Relaxed structures: B2SbP

In B2SbP, every P atom was replaced by N or As. Each began in the structure of B2SbP, and the atoms and the lattice relaxed within its symmetry.

B2SbN (P-4m2), unstable to distortion according to a learned potential, relaxed in PBEsol (VASP):
{"group": "P-4m2", "cell": {"a": 2.711, "c": 6.425}, "sites": [["B", "2g", 0, 0.5, 0.126], ["N", "1b", 0.5, 0.5, 0], ["Sb", "1d", 0, 0, 0.5]]}

B2SbAs (P-4m2), held on the lattice of B2SbP, relaxed in PBEsol (VASP):
{"group": "P-4m2", "cell": {"a": 3.431, "c": 4.921}, "sites": [["As", "1b", 0.5, 0.5, 0], ["B", "2g", 0, 0.5, 0.2274], ["Sb", "1d", 0, 0, 0.5]]}
